Relaxed structures: Sc4CuTe

In Sc4CuTe, one Te atom in 4 was replaced by S, Se or I. All runs used one cell of 24 atoms, in which the atoms and the lattice relaxed.

Sc4CuTe (P21/m), relaxed in PBEsol:
{"group": "P2_1/m", "cell": {"a": 5.639, "b": 5.929, "c": 8.037, "beta": 109.83}, "sites": [["Cu", "2e", 0.2036, 0.25, 0.4157], ["Sc", "2e", 0.0703, 0.75, 0.3836], ["Sc", "2e", 0.1149, 0.75, 0.9119], ["Sc", "4f", 0.4895, 0.0022, 0.6972], ["Te", "2e", 0.3094, 0.25, 0.9611]]}

Sc4CuTe (P21/m), relaxed in HSE12s:
{"group": "P2_1/m", "cell": {"a": 5.823, "b": 6.065, "c": 7.998, "beta": 109.41}, "sites": [["Cu", "2e", 0.2027, 0.25, 0.413], ["Sc", "2e", 0.0696, 0.75, 0.3842], ["Sc", "2e", 0.1175, 0.75, 0.9153], ["Sc", "4f", 0.4897, 0.0036, 0.6968], ["Te", "2e", 0.3119, 0.25, 0.9613]]}

Sc4CuTe (P21/m), relaxed in HSE06:
{"group": "P2_1/m", "cell": {"a": 5.801, "b": 6.059, "c": 8.005, "beta": 109.55}, "sites": [["Cu", "2e", 0.2085, 0.25, 0.4158], ["Sc", "2e", 0.07, 0.75, 0.3873], ["Sc", "2e", 0.1148, 0.75, 0.9109], ["Sc", "4f", 0.4917, 0.0037, 0.697], ["Te", "2e", 0.3106, 0.25, 0.9605]]}

S substituting for Te in Sc4CuTe (P21/m), 1 in 4, relaxed in r2SCAN:
24
Lattice="2.9794 0 7.4938 -5.6894 5.9982 -0.0146 -5.6894 -5.9982 -0.0146" pbc="T T T"
S -7.616 1.5 0.313
Te -1.895 1.5 0.268
Sc -6.592 -1.494 0.666
Sc -6.592 4.493 0.666
Sc -3.551 -3.052 2.188
Sc -9.24 0.053 2.173
Sc -3.634 0.015 2.278
Sc -3.634 2.984 2.278
Sc -6.355 1.5 2.717
Sc -0.618 1.5 2.835
Cu -5.602 -1.489 3.112
Cu -5.602 4.488 3.112
Cu -2.714 -4.499 4.351
Cu -2.706 1.5 4.401
Sc -7.753 -1.504 4.555
Sc -2.063 -1.495 4.569
Sc -4.779 -2.969 5.176
Sc 0.91 -0.03 5.191
Sc -4.78 0.032 5.3
Sc -4.78 2.967 5.3
Sc -1.782 -4.499 6.852
Sc -2.02 1.5 6.927
Te -6.543 -1.492 7.166
Te -0.853 -1.507 7.181

S substituting for Te in Sc4CuTe (P21/m), 1 in 4, relaxed in PBEsol:
24
Lattice="2.9028 0 7.4641 -5.5738 5.8989 -0.0024 -5.5738 -5.8989 -0.0024" pbc="T T T"
S -7.468 1.475 0.312
Te -1.856 1.475 0.255
Sc -6.478 -1.449 0.637
Sc -6.478 4.398 0.637
Sc -3.455 -2.996 2.193
Sc -9.028 0.046 2.19
Sc -3.546 0.011 2.286
Sc -3.546 2.938 2.286
Sc -6.216 1.475 2.682
Sc -0.59 1.475 2.791
Cu -5.539 -1.467 3.089
Cu -5.539 4.416 3.089
Cu -2.616 -4.424 4.376
Cu -2.613 1.475 4.409
Sc -7.624 -1.481 4.597
Sc -2.05 -1.468 4.599
Sc -4.715 -2.925 5.161
Sc 0.859 -0.024 5.163
Sc -4.716 0.037 5.293
Sc -4.716 2.912 5.293
Sc -1.729 -4.424 6.885
Sc -1.987 1.475 6.94
Te -6.432 -1.48 7.174
Te -0.858 -1.469 7.176

S substituting for Te in Sc4CuTe (P21/m), 1 in 4, relaxed in HSE12s:
24
Lattice="3.0882 0 7.4708 -5.7673 6.0513 -0.0663 -5.7673 -6.0513 -0.0663" pbc="T T T"
S -7.743 1.513 0.245
Te -1.961 1.513 0.214
Sc -6.673 -1.574 0.534
Sc -6.673 4.599 0.534
Sc -3.551 -3.082 2.123
Sc -9.318 0.056 2.056
Sc -3.646 0.026 2.262
Sc -3.646 3 2.262
Sc -6.419 1.513 2.688
Sc -0.568 1.513 2.724
Cu -5.692 -1.481 2.989
Cu -5.692 4.507 2.989
Cu -2.769 -4.538 4.316
Cu -2.587 1.513 4.395
Sc -7.826 -1.473 4.492
Sc -2.059 -1.553 4.559
Sc -4.85 -2.979 5.063
Sc 0.917 -0.047 5.13
Sc -4.772 0.039 5.251
Sc -4.772 2.986 5.251
Sc -1.732 -4.538 6.809
Sc -2.016 1.513 6.962
Te -6.539 -1.516 7.072
Te -0.771 -1.509 7.139

S substituting for Te in Sc4CuTe (P21/m), 1 in 4, relaxed in HSE06:
24
Lattice="3.0618 0 7.4599 -5.7457 6.047 -0.0548 -5.7457 -6.047 -0.0548" pbc="T T T"
Te -1.953 1.512 0.218
S -7.697 1.512 0.265
Sc -6.653 -1.562 0.586
Sc -6.653 4.585 0.586
Sc -3.56 -3.079 2.115
Sc -9.306 0.055 2.06
Sc -3.628 0.027 2.274
Sc -3.628 2.997 2.274
Sc -6.407 1.512 2.746
Sc -0.571 1.512 2.731
Cu -5.64 -1.462 3.017
Cu -5.64 4.486 3.017
Cu -2.838 -4.535 4.279
Cu -2.586 1.512 4.395
Sc -2.058 -1.585 4.531
Sc -7.804 -1.438 4.476
Sc -4.854 -2.976 5.068
Sc 0.891 -0.047 5.122
Sc -4.737 0.041 5.27
Sc -4.737 2.983 5.27
Sc -1.748 -4.535 6.745
Sc -2.012 1.512 6.957
Te -6.541 -1.515 7.073
Te -0.795 -1.508 7.127

Se substituting for Te in Sc4CuTe (P21/m), 1 in 4, relaxed in r2SCAN:
24
Lattice="2.986 0 7.5338 -5.7135 6.0037 -0.0103 -5.7135 -6.0037 -0.0103" pbc="T T T"
Se -7.625 1.501 0.305
Te -1.891 1.501 0.283
Sc -6.615 -1.485 0.681
Sc -6.615 4.487 0.681
Sc -3.605 -3.04 2.233
Sc -9.318 0.038 2.222
Sc -3.645 0.015 2.284
Sc -3.645 2.987 2.284
Sc -6.378 1.501 2.799
Sc -0.641 1.501 2.878
Cu -5.635 -1.493 3.136
Cu -5.635 4.495 3.136
Cu -2.746 -4.503 4.377
Cu -2.746 1.501 4.41
Sc -7.783 -1.501 4.588
Sc -2.07 -1.501 4.598
Sc -4.801 -2.977 5.224
Sc 0.912 -0.024 5.234
Sc -4.801 0.013 5.296
Sc -4.801 2.989 5.296
Sc -1.818 -4.503 6.869
Sc -1.952 1.501 6.913
Te -6.575 -1.493 7.211
Te -0.861 -1.509 7.221

Se substituting for Te in Sc4CuTe (P21/m), 1 in 4, relaxed in PBEsol:
24
Lattice="2.9076 0 7.4996 -5.5984 5.9066 0.0037 -5.5984 -5.9066 0.0037" pbc="T T T"
Se -7.479 1.477 0.306
Te -1.856 1.477 0.272
Sc -6.497 -1.45 0.654
Sc -6.497 4.403 0.654
Sc -3.512 -2.986 2.239
Sc -9.11 0.032 2.242
Sc -3.558 0.011 2.29
Sc -3.558 2.942 2.29
Sc -6.238 1.477 2.765
Sc -0.614 1.477 2.834
Cu -5.569 -1.471 3.116
Cu -5.569 4.425 3.116
Cu -2.656 -4.43 4.395
Cu -2.661 1.477 4.418
Sc -7.657 -1.48 4.629
Sc -2.059 -1.473 4.625
Sc -4.738 -2.934 5.211
Sc 0.861 -0.019 5.207
Sc -4.74 0.017 5.284
Sc -4.74 2.936 5.284
Sc -1.777 -4.43 6.894
Sc -1.923 1.477 6.928
Te -6.461 -1.476 7.216
Te -0.863 -1.477 7.213

Se substituting for Te in Sc4CuTe (P21/m), 1 in 4, relaxed in HSE12s:
24
Lattice="3.0873 0 7.5179 -5.786 6.0417 -0.0583 -5.786 -6.0417 -0.0583" pbc="T T T"
Se -7.737 1.51 0.239
Te -1.942 1.51 0.239
Sc -6.701 -1.515 0.55
Sc -6.701 4.536 0.55
Sc -9.395 0.042 2.134
Sc -3.609 -3.063 2.192
Sc -3.654 0.022 2.262
Sc -3.654 2.999 2.262
Sc -6.431 1.51 2.732
Sc -0.602 1.51 2.79
Cu -5.727 -1.492 3.021
Cu -5.727 4.513 3.021
Cu -2.746 -4.531 4.368
Cu -2.664 1.51 4.406
Sc -7.854 -1.49 4.539
Sc -2.068 -1.531 4.597
Sc -4.856 -2.986 5.131
Sc -4.814 0.015 5.233
Sc 0.93 -0.035 5.189
Sc -4.814 3.006 5.233
Sc -1.769 -4.531 6.866
Sc -1.923 1.51 6.938
Te -6.573 -1.506 7.133
Te -0.787 -1.515 7.191

Se substituting for Te in Sc4CuTe (P21/m), 1 in 4, relaxed in HSE06:
24
Lattice="3.0577 0 7.5037 -5.7639 6.0452 -0.0446 -5.7639 -6.0452 -0.0446" pbc="T T T"
Te -1.936 1.511 0.238
Se -7.694 1.511 0.271
Sc -6.676 -1.516 0.611
Sc -6.676 4.539 0.611
Sc -9.386 0.038 2.132
Sc -3.622 -3.061 2.177
Sc -3.638 0.025 2.277
Sc -3.638 2.998 2.277
Sc -6.427 1.511 2.811
Sc -0.602 1.511 2.786
Cu -5.669 -1.469 3.058
Cu -5.669 4.492 3.058
Cu -2.849 -4.534 4.317
Cu -2.645 1.511 4.406
Sc -7.832 -1.448 4.521
Sc -2.068 -1.575 4.565
Sc -4.868 -2.983 5.132
Sc 0.895 -0.039 5.176
Sc -4.767 0.018 5.262
Sc -4.767 3.004 5.262
Sc -1.783 -4.534 6.779
Sc -1.937 1.511 6.938
Te -6.575 -1.507 7.132
Te -0.811 -1.515 7.177

I substituting for Te in Sc4CuTe (P21/m), 1 in 4, relaxed in r2SCAN:
24
Lattice="3.0266 0 7.5681 -5.7967 6.0487 -0.0083 -5.7967 -6.0487 -0.0083" pbc="T T T"
I -7.665 1.512 0.336
Te -1.892 1.512 0.308
Sc -6.668 -1.59 0.703
Sc -6.668 4.615 0.703
Sc -3.745 -3.022 2.288
Sc -9.541 -0.003 2.28
Sc -3.704 0.021 2.273
Sc -3.704 3.003 2.273
Sc -0.68 1.512 2.969
Sc -6.479 1.512 3.055
Cu -5.723 -1.49 3.168
Cu -5.723 4.515 3.168
Cu -2.956 -4.537 4.324
Cu -2.859 1.512 4.386
Sc -7.889 -1.494 4.602
Sc -2.092 -1.53 4.611
Sc -4.879 -2.999 5.279
Sc -4.824 -0.03 5.267
Sc 0.917 -0.026 5.287
Sc -4.824 3.055 5.267
Sc -1.889 -4.537 6.755
Sc -1.825 1.512 6.824
Te -6.644 -1.485 7.242
Te -0.847 -1.539 7.25

I substituting for Te in Sc4CuTe (P21/m), 1 in 4, relaxed in PBEsol:
24
Lattice="2.9427 0 7.5455 -5.6651 5.943 0.0034 -5.6651 -5.943 0.0034" pbc="T T T"
I -7.502 1.486 0.32
Te -1.852 1.486 0.292
Sc -6.533 -1.543 0.662
Sc -6.533 4.515 0.662
Sc -3.627 -2.971 2.306
Sc -9.292 0 2.309
Sc -3.598 0.014 2.282
Sc -3.598 2.957 2.282
Sc -0.653 1.486 2.909
Sc -6.31 1.486 2.969
Cu -5.654 -1.472 3.139
Cu -5.654 4.444 3.139
Cu -2.813 -4.457 4.376
Cu -2.761 1.486 4.41
Sc -7.742 -1.477 4.663
Sc -2.077 -1.495 4.66
Sc -4.802 -2.951 5.267
Sc -4.765 -0.025 5.251
Sc 0.864 -0.021 5.263
Sc -4.765 2.996 5.251
Sc -1.84 -4.457 6.833
Sc -1.799 1.486 6.867
Te -6.505 -1.46 7.259
Te -0.84 -1.511 7.256

I substituting for Te in Sc4CuTe (P21/m), 1 in 4, relaxed in HSE12s:
24
Lattice="3.0853 0 7.5625 -5.8419 6.0833 -0.0351 -5.8419 -6.0833 -0.0351" pbc="T T T"
I -7.756 1.521 0.286
Te -1.936 1.521 0.284
Sc -6.715 -1.613 0.603
Sc -6.715 4.655 0.603
Sc -9.583 0.002 2.241
Sc -3.741 -3.043 2.276
Sc -3.711 0.023 2.257
Sc -3.711 3.019 2.257
Sc -0.656 1.521 2.911
Sc -6.499 1.521 2.96
Cu -5.8 -1.504 3.094
Cu -5.8 4.545 3.094
Cu -2.903 -4.563 4.343
Cu -2.821 1.521 4.399
Sc -7.945 -1.505 4.602
Sc -2.103 -1.537 4.637
Sc -4.906 -3.014 5.235
Sc -4.857 -0.032 5.222
Sc -4.857 3.073 5.222
Sc 0.936 -0.028 5.27
Sc -1.869 -4.563 6.805
Sc -1.807 1.521 6.859
Te -6.635 -1.493 7.207
Te -0.793 -1.548 7.242

I substituting for Te in Sc4CuTe (P21/m), 1 in 4, relaxed in HSE06:
24
Lattice="3.0616 0 7.5552 -5.8243 6.0781 -0.024 -5.8243 -6.0781 -0.024" pbc="T T T"
I -7.723 1.52 0.311
Te -1.925 1.52 0.29
Sc -6.696 -1.609 0.648
Sc -6.696 4.648 0.648
Sc -9.572 0 2.249
Sc -3.747 -3.039 2.273
Sc -3.71 0.025 2.264
Sc -3.71 3.014 2.264
Sc -0.661 1.52 2.928
Sc -6.495 1.52 3.015
Cu -5.758 -1.498 3.127
Cu -5.758 4.537 3.127
Cu -2.95 -4.559 4.317
Cu -2.833 1.52 4.389
Sc -7.925 -1.494 4.589
Sc -2.1 -1.546 4.613
Sc -4.898 -3.01 5.243
Sc -4.835 -0.031 5.24
Sc -4.835 3.07 5.24
Sc 0.926 -0.029 5.267
Sc -1.879 -4.559 6.756
Sc -1.818 1.52 6.841
Te -6.636 -1.493 7.212
Te -0.812 -1.546 7.236
